Crystal record: Hf4CoNi3Ge4 (I-42m)

This crystal was modelled from ZrCoGe (P4/nmm) by replacing 75% of the Co by Ni in an ordered pattern, then replacing Zr by Hf.

How was it computed?
We optimised the atoms and lattice with plane-wave r2SCAN in VASP, keeping the symmetry. For comparison we relaxed it with the machine-learned potential PET-OMat-S.

Computing times, on virtual CPUs of a shared Intel Xeon server
Method | k-points | One run
r2SCAN (VASP) | 6×6×6 | not given
r2SCAN (GPAW) | 6×6×6 | 8.2 min on 8 CPUs
OFR2 (VASP) | 6×6×6 | not given
PET-OMat-S | n/a | under 1 s on 1 CPU
One run is the wall time to compute the 12-atom cell from scratch, at fixed geometry with those k-points, plus any analysis of its bands, orbitals and charges, which differs between methods.

The properties listed below are for a state with no moment on Co or Ni. The density of states is a broadened average over interpolated bands, and can be 20% or more from the value at the Fermi level itself.

Where are the atoms?
The crystal is tetragonal (I-42m). Its primitive cell in extended XYZ format, in Å:
12
Lattice="-3.7899 3.7899 0 -3.7899 -3.7899 0 3.7899 0 6.367" pbc="T T T"
Ni 0 0 0
Ni -1.895 -1.895 0
Ni -1.895 1.895 0
Co -3.79 0 0
Ge 1.897 0 4.839
Ge -1.897 0 4.839
Ge -3.79 -1.897 1.528
Ge -3.79 1.897 1.528
Hf -5.672 0 2.061
Hf -1.908 0 2.061
Hf 0 1.882 4.306
Hf 0 -1.882 4.306

What does the calculation predict?
Property | r2SCAN | PET-OMat-S
Formation energy (eV/atom) | −0.698 | −0.658
Volume per atom (Å³) | 15.24 | 15.63
Bulk modulus (GPa) | n/a | 149
Density of states within 0.4 eV of E_F (states/eV per atom) | 0.58 | n/a

It has no band gap in r2SCAN, and the states at the Fermi level are mainly Ni d, Hf d and Co d.

What is known of its stability?
At 0 K, PET-OMat-S finds no imaginary vibration in a supercell of 48 atoms.